Relaxed structures: ScZr2Al

The amount of Hf in ScZr2Al was varied, by putting it in place of one Zr atom in cells of 32, 16 and 8 atoms. In each cell the atoms and the lattice relaxed.

ScZr2Al (P4/mmm), relaxed in r2SCAN+SOC:
{"group": "P4/mmm", "cell": {"a": 4.377, "c": 4.381}, "sites": [["Al", "1c", 0.5, 0.5, 0], ["Sc", "1a", 0, 0, 0], ["Zr", "2e", 0, 0.5, 0.5]]}

ScZr2Al (P4/mmm), relaxed in HSE06:
{"group": "P4/mmm", "cell": {"a": 4.371, "c": 4.397}, "sites": [["Al", "1c", 0.5, 0.5, 0], ["Sc", "1a", 0, 0, 0], ["Zr", "2e", 0, 0.5, 0.5]]}

ScZr2Al (P4/mmm), relaxed in HSE12:
{"group": "P4/mmm", "cell": {"a": 4.37, "c": 4.402}, "sites": [["Al", "1c", 0.5, 0.5, 0], ["Sc", "1a", 0, 0, 0], ["Zr", "2e", 0, 0.5, 0.5]]}

Hf substituting for Zr in ScZr2Al (P4/mmm), 6.25% Hf, relaxed in r2SCAN:
{"group": "Immm", "cell": {"a": 8.739, "b": 8.749, "c": 17.529}, "sites": [["Al", "8m", 0.2488, 0, 0.1247], ["Al", "8m", 0.2499, 0, 0.3751], ["Hf", "2a", 0, 0, 0], ["Sc", "8l", 0, 0.2498, 0.1249], ["Sc", "8l", 0, 0.2505, 0.3752], ["Zr", "2b", 0, 0.5, 0.5], ["Zr", "2c", 0, 0, 0.5], ["Zr", "2d", 0, 0.5, 0], ["Zr", "4i", 0, 0, 0.2507], ["Zr", "4j", 0, 0.5, 0.25], ["Zr", "8k", 0.25, 0.25, 0.25], ["Zr", "8n", 0.249, 0.2493, 0]]}

Hf substituting for Zr in ScZr2Al (P4/mmm), 6.25% Hf, relaxed in PBEsol:
{"group": "Immm", "cell": {"a": 8.644, "b": 8.646, "c": 17.328}, "sites": [["Al", "8m", 0.249, 0.5, 0.1248], ["Al", "8m", 0.25, 0.5, 0.3751], ["Hf", "2d", 0, 0.5, 0], ["Sc", "8l", 0, 0.2496, 0.3751], ["Sc", "8l", 0, 0.2503, 0.1249], ["Zr", "2a", 0, 0, 0], ["Zr", "2b", 0, 0.5, 0.5], ["Zr", "2c", 0, 0, 0.5], ["Zr", "4i", 0, 0, 0.25], ["Zr", "4j", 0, 0.5, 0.2506], ["Zr", "8k", 0.25, 0.25, 0.25], ["Zr", "8n", 0.2492, 0.2508, 0]]}

Hf substituting for Zr in ScZr2Al (P4/mmm), 6.25% Hf, relaxed in r2SCAN+SOC:
{"group": "Immm", "cell": {"a": 8.741, "b": 8.75, "c": 17.526}, "sites": [["Al", "8m", 0.2487, 0.5, 0.1247], ["Al", "8m", 0.2499, 0.5, 0.3751], ["Hf", "2d", 0, 0.5, 0], ["Sc", "8l", 0, 0.2495, 0.3752], ["Sc", "8l", 0, 0.2503, 0.1248], ["Zr", "2a", 0, 0, 0], ["Zr", "2b", 0, 0.5, 0.5], ["Zr", "2c", 0, 0, 0.5], ["Zr", "4i", 0, 0, 0.25], ["Zr", "4j", 0, 0.5, 0.2507], ["Zr", "8k", 0.25, 0.25, 0.25], ["Zr", "8n", 0.2489, 0.2507, 0]]}

Hf substituting for Zr in ScZr2Al (P4/mmm), 6.25% Hf, relaxed in HSE06:
{"group": "Immm", "cell": {"a": 8.733, "b": 8.749, "c": 17.578}, "sites": [["Al", "8m", 0.249, 0.5, 0.1248], ["Al", "8m", 0.2499, 0.5, 0.375], ["Hf", "2d", 0, 0.5, 0], ["Sc", "8l", 0, 0.2494, 0.3752], ["Sc", "8l", 0, 0.2497, 0.125], ["Zr", "2a", 0, 0, 0], ["Zr", "2b", 0, 0.5, 0.5], ["Zr", "2c", 0, 0, 0.5], ["Zr", "4i", 0, 0, 0.2501], ["Zr", "4j", 0, 0.5, 0.2509], ["Zr", "8k", 0.25, 0.25, 0.25], ["Zr", "8n", 0.249, 0.2503, 0]]}

Hf substituting for Zr in ScZr2Al (P4/mmm), 6.25% Hf, relaxed in HSE12:
{"group": "Immm", "cell": {"a": 8.727, "b": 8.757, "c": 17.589}, "sites": [["Al", "8m", 0.2489, 0.5, 0.1248], ["Al", "8m", 0.2499, 0.5, 0.3751], ["Hf", "2d", 0, 0.5, 0], ["Sc", "8l", 0, 0.2495, 0.125], ["Sc", "8l", 0, 0.2495, 0.3753], ["Zr", "2a", 0, 0, 0], ["Zr", "2b", 0, 0.5, 0.5], ["Zr", "2c", 0, 0, 0.5], ["Zr", "4i", 0, 0, 0.2502], ["Zr", "4j", 0, 0.5, 0.2512], ["Zr", "8k", 0.25, 0.25, 0.25], ["Zr", "8n", 0.2488, 0.2502, 0]]}

Hf substituting for Zr in ScZr2Al (P4/mmm), 12.5% Hf, relaxed in r2SCAN:
{"group": "Immm", "cell": {"a": 8.731, "b": 8.751, "c": 8.757}, "sites": [["Al", "8m", 0.2487, 0.5, 0.2486], ["Hf", "2d", 0, 0.5, 0], ["Sc", "8l", 0, 0.2499, 0.2496], ["Zr", "2a", 0, 0, 0], ["Zr", "2b", 0, 0.5, 0.5], ["Zr", "2c", 0, 0, 0.5], ["Zr", "8n", 0.2492, 0.2493, 0]]}

Hf substituting for Zr in ScZr2Al (P4/mmm), 12.5% Hf, relaxed in PBEsol:
{"group": "Immm", "cell": {"a": 8.642, "b": 8.647, "c": 8.655}, "sites": [["Al", "8m", 0.2491, 0.5, 0.2491], ["Hf", "2d", 0, 0.5, 0], ["Sc", "8l", 0, 0.25, 0.2497], ["Zr", "2a", 0, 0, 0], ["Zr", "2b", 0, 0.5, 0.5], ["Zr", "2c", 0, 0, 0.5], ["Zr", "8n", 0.2493, 0.2499, 0]]}

Hf substituting for Zr in ScZr2Al (P4/mmm), 12.5% Hf, relaxed in r2SCAN+SOC:
{"group": "Immm", "cell": {"a": 8.733, "b": 8.751, "c": 8.755}, "sites": [["Al", "8m", 0.2487, 0.5, 0.2486], ["Hf", "2d", 0, 0.5, 0], ["Sc", "8l", 0, 0.2499, 0.2496], ["Zr", "2a", 0, 0, 0], ["Zr", "2b", 0, 0.5, 0.5], ["Zr", "2c", 0, 0, 0.5], ["Zr", "8n", 0.2492, 0.2494, 0]]}

Hf substituting for Zr in ScZr2Al (P4/mmm), 12.5% Hf, relaxed in HSE06:
{"group": "Immm", "cell": {"a": 8.732, "b": 8.755, "c": 8.781}, "sites": [["Al", "8m", 0.2489, 0.5, 0.2484], ["Hf", "2d", 0, 0.5, 0], ["Sc", "8l", 0, 0.2495, 0.2498], ["Zr", "2a", 0, 0, 0], ["Zr", "2b", 0, 0.5, 0.5], ["Zr", "2c", 0, 0, 0.5], ["Zr", "8n", 0.2492, 0.248, 0]]}

Hf substituting for Zr in ScZr2Al (P4/mmm), 12.5% Hf, relaxed in HSE12:
{"group": "Immm", "cell": {"a": 8.732, "b": 8.763, "c": 8.783}, "sites": [["Al", "8m", 0.2489, 0.5, 0.2483], ["Hf", "2d", 0, 0.5, 0], ["Sc", "8l", 0, 0.2494, 0.25], ["Zr", "2a", 0, 0, 0], ["Zr", "2b", 0, 0.5, 0.5], ["Zr", "2c", 0, 0, 0.5], ["Zr", "8n", 0.2491, 0.2479, 0]]}

Hf substituting for Zr in ScZr2Al (P4/mmm), 25% Hf, relaxed in r2SCAN:
8
Lattice="4.3573 0 4.3741 0 4.3728 4.3741 0 -4.3728 4.3741" pbc="T T T"
Sc 0 0 0
Zr 0 -2.186 2.187
Zr 2.179 0 2.187
Hf 0 2.186 2.187
Al 2.179 -2.186 4.374
Sc 0 0 4.374
Al 2.179 2.186 4.374
Zr 2.179 0 6.561

Hf substituting for Zr in ScZr2Al (P4/mmm), 25% Hf, relaxed in PBEsol:
8
Lattice="4.3173 0 4.3238 0 4.3182 4.3238 0 -4.3182 4.3238" pbc="T T T"
Sc 0 0 0
Zr 0 -2.159 2.162
Zr 2.159 0 2.162
Hf 0 2.159 2.162
Al 2.159 -2.159 4.324
Sc 0 0 4.324
Al 2.159 2.159 4.324
Zr 2.159 0 6.486

Hf substituting for Zr in ScZr2Al (P4/mmm), 25% Hf, relaxed in r2SCAN+SOC:
8
Lattice="4.3579 0 4.3729 0 4.3723 4.3729 0 -4.3723 4.3729" pbc="T T T"
Sc 0 0 0
Zr 0 -2.186 2.186
Zr 2.179 0 2.186
Hf 0 2.186 2.186
Al 2.179 -2.186 4.373
Sc 0 0 4.373
Al 2.179 2.186 4.373
Zr 2.179 0 6.559

Hf substituting for Zr in ScZr2Al (P4/mmm), 25% Hf, relaxed in HSE06:
8
Lattice="4.356 0 4.3894 0 4.3785 4.3894 0 -4.3785 4.3894" pbc="T T T"
Sc 0 0 0
Zr 0 -2.189 2.195
Zr 2.178 0 2.195
Hf 0 2.189 2.195
Al 2.178 -2.189 4.389
Sc 0 0 4.389
Al 2.178 2.189 4.389
Zr 2.178 0 6.584

Hf substituting for Zr in ScZr2Al (P4/mmm), 25% Hf, relaxed in HSE12:
8
Lattice="4.3513 0 4.3911 0 4.3863 4.3911 0 -4.3863 4.3911" pbc="T T T"
Sc 0 0 0
Zr 0 -2.193 2.196
Zr 2.176 0 2.196
Hf 0 2.193 2.196
Al 2.176 -2.193 4.391
Sc 0 0 4.391
Al 2.176 2.193 4.391
Zr 2.176 0 6.587
